Computed properties of Nb2MnFeIr2Al2 (P-4m2)

This crystal was modelled from Hf2MnFeIr2Al2 (P-4m2) by replacing Hf by Ti, then replacing Ti by Nb.

How was it computed?
Structure relaxed by PBEsol in the program VASP. Relaxed separately: r2SCAN (our DFT code).

Computing times, on virtual CPUs of a shared AMD EPYC server
Method | k-points | One run
PBEsol (VASP) | 9×9×6 | not given
r2SCAN (our DFT code) | 9×9×6 | 2 min on 1 CPU
HSE06 (our DFT code) | 7×7×5 | 92 s on 8 CPUs
PBEsol+DMFT (w2dynamics) | 10×10×8 | not given
One run is the wall time to compute the 8-atom cell from scratch, at fixed geometry with those k-points, plus any analysis of its bands, orbitals and charges, which differs between methods. DMFT's k-points and times are for primitive cells, which can have fewer atoms, and one run covers its bands and all the iterations of its loop.

The formation energy's elemental references include antiferromagnetic fcc Mn. The anisotropy is the energy with the spins across an axis, as a mean over such directions, less that with them along it. Here that axis is the crystal's main axis of symmetry. It is the spin-orbit part alone, with no dipolar or shape energy, for a perfectly ordered crystal at 0 K, from the magnetic force theorem on a finer k-mesh than the one listed (in the first method, 15×15×11). In tests on 17 metals, PBEsol gave the measured sign for 16, but came within a factor of two for only 10. Bulk Nb2MnFeIr2Al2 was computed with parallel spins. At its relaxed geometry under PBEsol, one antiparallel start ends about 25 meV per magnetic atom higher, and no other order was tried.

Where are the atoms?
The crystal is tetragonal, P-4m2 (No. 115), with a = 4.281 Å, c = 6.072 Å. Its sites are Al 2g (1/2, 0, 0.251); Mn 1a (0, 0, 0); Fe 1c (1/2, 1/2, 1/2); Nb 2g (0, 1/2, 0.250); Ir 1b (1/2, 1/2, 0), 1d (0, 0, 1/2).

What is known of its stability?
At 0 K, PBEsol in our DFT code finds no imaginary vibration at the zone centre.

What does the calculation predict?
Formation energy (eV/atom): PBEsol gives −0.548, r2SCAN gives −0.549
Spin moment per atom (μB): PBEsol gives 0.11, r2SCAN gives 0.12
Volume per atom (Å³): PBEsol gives 13.91, r2SCAN gives 14.19
Magnetocrystalline anisotropy (positive for an easy axis), in meV/atom: PBEsol gives −0.036, r2SCAN gives −0.043

It has no band gap in PBEsol. Dynamical mean-field theory (PBEsol+DMFT in w2dynamics; U = 6.6 eV and J = 0.82 eV on Fe d; U = 6 eV and J = 0.76 eV on Mn d; U = 3 eV and J = 0.48 eV on Nb d) describes the paramagnet at 600 K. Such results depend on U and J. The paramagnet is a metal whose quasiparticles are damped, so its mass enhancement is rough. It has a mass enhancement of 2.5 and unscreened d moments of up to 1.0 μB.